Relaxed structures: La5Si3O

In La5Si3O, one Si atom in 12 (9-fold site) was replaced by Ga or Sb. All runs used one cell of 36 atoms, in which the atoms and the lattice relaxed.

Ga substituting for Si (9-fold site) in La5Si3O (Fmmm), 1 in 12, relaxed in r2SCAN:
{"group": "Amm2", "cell": {"a": 11.545, "b": 14.216, "c": 11.556}, "sites": [["Ga", "2b", 0.5, 0, 0.6294], ["La", "4c", 0.247, 0, 0.4991], ["La", "4c", 0.2496, 0, 0.0015], ["La", "4d", 0, 0.1477, 0.9131], ["La", "4d", 0, 0.1482, 0.5877], ["La", "4e", 0.5, 0.1478, 0.0868], ["La", "4e", 0.5, 0.1482, 0.4113], ["La", "8f", 0.1628, 0.1474, 0.2503], ["La", "8f", 0.3361, 0.1486, 0.7501], ["O", "4d", 0, 0.2496, 0.2504], ["O", "4e", 0.5, 0.2499, 0.75], ["Si", "2a", 0, 0, 0.1277], ["Si", "2a", 0, 0, 0.3708], ["Si", "2b", 0.5, 0, 0.8712], ["Si", "4c", 0.121, 0, 0.7501], ["Si", "4c", 0.3807, 0, 0.2499], ["Si", "8f", 0.2491, 0.2496, 0.9998]]}

Ga substituting for Si (9-fold site) in La5Si3O (Fmmm), 1 in 12, relaxed in PBEsol:
{"group": "Amm2", "cell": {"a": 11.313, "b": 13.989, "c": 11.349}, "sites": [["Ga", "2b", 0.5, 0, 0.6327], ["La", "4c", 0.2467, 0, 0.4988], ["La", "4c", 0.2494, 0, 0.0008], ["La", "4d", 0, 0.1497, 0.9165], ["La", "4d", 0, 0.15, 0.5843], ["La", "4e", 0.5, 0.1499, 0.0837], ["La", "4e", 0.5, 0.1503, 0.414], ["La", "8f", 0.1667, 0.1492, 0.2502], ["La", "8f", 0.3324, 0.1498, 0.7507], ["O", "4d", 0, 0.2496, 0.2505], ["O", "4e", 0.5, 0.2492, 0.75], ["Si", "2a", 0, 0, 0.1341], ["Si", "2a", 0, 0, 0.3644], ["Si", "2b", 0.5, 0, 0.8687], ["Si", "4c", 0.115, 0, 0.7501], ["Si", "4c", 0.3853, 0, 0.2498], ["Si", "8f", 0.2495, 0.25, 0.9999]]}

Ga substituting for Si (9-fold site) in La5Si3O (Fmmm), 1 in 12, relaxed in HSE06:
{"group": "Amm2", "cell": {"a": 11.575, "b": 14.19, "c": 11.568}, "sites": [["Ga", "2b", 0.5, 0, 0.6282], ["La", "4c", 0.2471, 0, 0.4991], ["La", "4c", 0.2497, 0, 0.0016], ["La", "4d", 0, 0.1467, 0.9107], ["La", "4d", 0, 0.1473, 0.5898], ["La", "4e", 0.5, 0.1469, 0.089], ["La", "4e", 0.5, 0.1472, 0.4093], ["La", "8f", 0.1601, 0.1463, 0.2503], ["La", "8f", 0.3381, 0.1489, 0.7505], ["O", "4d", 0, 0.2495, 0.2503], ["O", "4e", 0.5, 0.2496, 0.2499], ["Si", "2a", 0, 0, 0.1221], ["Si", "2a", 0, 0, 0.3765], ["Si", "2b", 0.5, 0, 0.8723], ["Si", "4c", 0.126, 0, 0.7499], ["Si", "4c", 0.3774, 0, 0.2499], ["Si", "8f", 0.249, 0.2494, 0.9997]]}

Sb substituting for Si (9-fold site) in La5Si3O (Fmmm), 1 in 12, relaxed in r2SCAN:
{"group": "Amm2", "cell": {"a": 11.492, "b": 14.259, "c": 11.703}, "sites": [["La", "4c", 0.2412, 0, 0.4965], ["La", "4c", 0.2484, 0, 0.0008], ["La", "4d", 0, 0.1492, 0.9101], ["La", "4d", 0, 0.1492, 0.5889], ["La", "4e", 0.5, 0.1511, 0.0897], ["La", "4e", 0.5, 0.1526, 0.4055], ["La", "8f", 0.1628, 0.1468, 0.2485], ["La", "8f", 0.3348, 0.1443, 0.7556], ["O", "4d", 0, 0.2498, 0.7498], ["O", "4e", 0.5, 0.2447, 0.7492], ["Sb", "2b", 0.5, 0, 0.6111], ["Si", "2a", 0, 0, 0.1333], ["Si", "2a", 0, 0, 0.3651], ["Si", "2b", 0.5, 0, 0.8945], ["Si", "4c", 0.1192, 0, 0.7497], ["Si", "4c", 0.3832, 0, 0.2498], ["Si", "8f", 0.2491, 0.2495, 0.4999]]}

Sb substituting for Si (9-fold site) in La5Si3O (Fmmm), 1 in 12, relaxed in PBEsol:
{"group": "Amm2", "cell": {"a": 11.311, "b": 14.031, "c": 11.425}, "sites": [["La", "4c", 0.2415, 0, 0.497], ["La", "4c", 0.2492, 0, 0.9998], ["La", "4d", 0, 0.1499, 0.5852], ["La", "4d", 0, 0.1502, 0.9145], ["La", "4e", 0.5, 0.1517, 0.0856], ["La", "4e", 0.5, 0.153, 0.4099], ["La", "8f", 0.1658, 0.1484, 0.2487], ["La", "8f", 0.3305, 0.1484, 0.7546], ["O", "4d", 0, 0.25, 0.2502], ["O", "4e", 0.5, 0.2458, 0.7489], ["Sb", "2b", 0.5, 0, 0.6205], ["Si", "2a", 0, 0, 0.1353], ["Si", "2a", 0, 0, 0.3626], ["Si", "2b", 0.5, 0, 0.8834], ["Si", "4c", 0.1155, 0, 0.7502], ["Si", "4c", 0.3857, 0, 0.2498], ["Si", "8f", 0.2495, 0.249, 0.5007]]}

Sb substituting for Si (9-fold site) in La5Si3O (Fmmm), 1 in 12, relaxed in HSE06:
{"group": "Amm2", "cell": {"a": 11.502, "b": 14.263, "c": 11.682}, "sites": [["La", "4c", 0.2426, 0, 0.497], ["La", "4c", 0.2488, 0, 0.0012], ["La", "4d", 0, 0.1482, 0.908], ["La", "4d", 0, 0.1485, 0.5907], ["La", "4e", 0.5, 0.1502, 0.091], ["La", "4e", 0.5, 0.1514, 0.4039], ["La", "8f", 0.1603, 0.1466, 0.2488], ["La", "8f", 0.337, 0.1444, 0.7557], ["O", "4d", 0, 0.2497, 0.7496], ["O", "4e", 0.5, 0.2452, 0.749], ["Sb", "2b", 0.5, 0, 0.6113], ["Si", "2a", 0, 0, 0.1324], ["Si", "2a", 0, 0, 0.3664], ["Si", "2b", 0.5, 0, 0.8943], ["Si", "4c", 0.1212, 0, 0.7494], ["Si", "4c", 0.3817, 0, 0.2496], ["Si", "8f", 0.2493, 0.2496, 0.4997]]}
